Crystal record: Ag2Cd2InGa (Pm)

This crystal was built from AgZnGa (P3m1) by replacing 50% of the Ga by In in an ordered pattern, then replacing Zn by Cd.

Method
The geometry is from r2SCAN (our DFT code, 500 eV cutoff) under symmetry constraints. Values from the hybrid HSE06 (our DFT code), PBEsol (our DFT code) and the machine-learned potential MACE-MPA-0 follow a separate relaxation.

Computing times, on virtual CPUs of a shared Intel Xeon server
Method | k-points | One run
r2SCAN (our DFT code) | 7×12×5 | 4.5 min on 1 CPU
PBEsol (our DFT code) | 7×12×5 | 2.5 min on 1 CPU
r2SCAN+SOC (our DFT code) | 7×12×5 | 6.2 min on 2 CPUs
SCAN+rVV10 (VASP) | 7×12×5 | not given
HSE06 (our DFT code) | 7×11×5 | 3.2 min on 8 CPUs
HSEsol (our DFT code) | 7×11×5 | 2.3 min on 8 CPUs
MACE-MPA-0 | n/a | under 1 s on 1 CPU
One run is the wall time to compute the 6-atom cell from scratch, at fixed geometry with those k-points, plus any analysis of its bands, orbitals and charges, which differs between methods.

HSE06 tends to make a metal's bands too wide and its moments too large, so a GGA is often nearer to measurement. The density of states is a broadened average over interpolated bands, and can be 20% or more from the value at the Fermi level itself.

Structure
{"space_group": "Pm (No. 6)", "abc_angstrom": [5.536, 3.078, 7.049], "angles": [90, 94.09, 90], "sites": [["Cd", "1b", 0.8029, 0.5, 0.697], ["Cd", "1a", 0.2973, 0, 0.6682], ["In", "1a", 0.701, 0, 0.3269], ["Ga", "1b", 0.2016, 0.5, 0.3196], ["Ag", "1a", 0.0141, 0, 0.013], ["Ag", "1b", 0.483, 0.5, 0.0027]]}

Properties
Property | Method and value
Formation energy (eV/atom) | r2SCAN gives 0.028, HSE06 gives −0.001, PBEsol gives 0.002, MACE-MPA-0 gives 0.000
Volume per atom (Å³) | r2SCAN gives 19.96, HSE06 gives 20.42, PBEsol gives 19.30, MACE-MPA-0 gives 20.62
Bulk modulus (GPa) | MACE-MPA-0 gives 50
Density of states within 0.4 eV of E_F (states/eV per atom) | r2SCAN gives 0.30, HSE06 gives 0.25, PBEsol gives 0.31

It has no band gap in r2SCAN. It has none in HSE06 or HSEsol either.

Stability
At 0 K, MACE-MPA-0 finds no imaginary vibration in a supercell of 48 atoms. In r2SCAN it is unstable against its elements.